Computed properties of Cu2ClI (P4mm)

The starting structure is that of CuI (P4/nmm), with 1/2 of the I replaced by Cl in one ordered arrangement.

Method
VASP relaxed the cell in PBE+D3(BJ), with PBE PAW potentials (Cl, Cu, I), a 520 eV cutoff, Gaussian smearing of 0.02 eV. That geometry also served for G0W0@PBEsol (VASP) and all-electron LDA+U (Elk; U - J of 5.5 eV on Cu 3d in the fully localised limit and Gaussian smearing of 0.01 eV).

Computing times, on virtual CPUs of a shared server
Method | k-points | One run
PBE+D3(BJ) (VASP) | 7×7×5 | not given
LDA+U (Elk) | 7×7×5 | 9.2 min on 2 CPUs
r2SCAN+D4 (VASP) | 7×7×5 | not given
PBEsol0 (PySCF) | 4×4×3 | not given
G0W0@PBEsol (VASP) | 3×3×2 | not given
One run is the wall time to compute the 4-atom cell from scratch, at fixed geometry with those k-points, plus any analysis of its bands, orbitals and charges, which differs between methods.

The G0W0@PBEsol gap is rough, as its k-mesh is coarse. Spin-orbit coupling is left out of the properties listed below, though the crystal holds I. The formation energy's elemental references include the I2 molecule.

Structure
The crystal is tetragonal (P4mm). Its primitive cell in extended XYZ format, in Å:
4
Lattice="3.9146 0 0 0 3.9146 0 0 0 5.6427" pbc="T T T"
Cl 0 0 4.147
Cu 1.957 0 5.56
Cu 0 1.957 5.56
I 1.957 1.957 1.662

Properties
Property | Method and value
Band gap (eV) | PBE+D3(BJ) gives 0.98, G0W0@PBEsol gives 1.82, LDA+U gives 1.42
Formation energy (eV/atom) | PBE+D3(BJ) gives −0.311
Volume per atom (Å³) | PBE+D3(BJ) gives 21.62
Bulk modulus (GPa) | PBE+D3(BJ) gives 25

In PBE+D3(BJ) the gap is direct; the valence edge is mainly Cu d and I p. The hybrid PBEsol0 in the program PySCF disagrees on the band gap, giving 2.49 eV. Local-orbital rev-vdW-DF2 in the program CP2K has no result, as it failed a test of convergence. The tight-binding model GFN1-xTB has no result, as it relaxes the crystal to another structure.

Stability
At 0 K, PBE+D3(BJ) finds no imaginary vibration at the zone centre.